Crystal record: Nb3MoAl4 (P-1)

Nb3MoAl4 was modelled from MoAl (P4/nmm) by replacing 75% of the Mo by Nb in an ordered pattern, then rearranging the Nb and Mo atoms into a pattern of space group P-1.

We optimised the atoms and lattice with plane-wave PBEsol in our DFT code, keeping the symmetry. We then ran the hybrid HSE06 (our DFT code) on the result. For comparison we relaxed it with the machine-learned potential SevenNet-0.

Computing times, on virtual CPUs of a shared Intel Xeon server
Method | k-points | One run
PBEsol (our DFT code) | 5×5×5 | 2.5 min on 1 CPU
r2SCAN (VASP) | 5×5×5 | not given
HSE06 (our DFT code) | 5×5×5 | 2.7 min on 6 CPUs
SevenNet-0 | n/a | under 1 s on 1 CPU
One run is the wall time to compute the 16-atom cell from scratch, at fixed geometry with those k-points, plus any analysis of its bands, orbitals and charges, which differs between methods.

HSE06 tends to make a metal's bands too wide and its moments too large, so a GGA is often nearer to measurement. The density of states is a broadened average over interpolated bands, and can be 20% or more from the value at the Fermi level itself. The k-mesh alone can make changes of about 3% in the density of states, so its trend here is hardly resolved.

The crystal is triclinic, P-1 (No. 2), with a = 6.717 Å, b = 6.727 Å, c = 6.728 Å, α = 90.1°, β = 119.8°, γ = 90.2°. Its sites are Al 2i (0.621, 0.380, 0.430), 2i (0.376, 0.128, 0.059), 2i (0.381, 0.129, 0.569), 2i (0.379, 0.622, 0.060); Nb 2i (0.110, 0.378, 0.183), 2i (0.891, 0.129, 0.323), 2i (0.112, 0.871, 0.185); Mo 2i (0.112, 0.377, 0.680).

Property | Method and value
Formation energy (eV/atom) | PBEsol gives −0.169, SevenNet-0 gives −0.305
Volume per atom (Å³) | PBEsol gives 16.48, SevenNet-0 gives 16.60
Bulk modulus (GPa) | SevenNet-0 gives 116
Density of states within 0.4 eV of E_F (states/eV per atom) | PBEsol gives 0.71, HSE06 gives 0.53

It has no band gap in PBEsol. It has none in HSE06 either.

At 0 K, PBEsol finds no imaginary vibration at the zone centre. In PBEsol another ordering, of space group Pmm2, lies 4 meV/atom lower.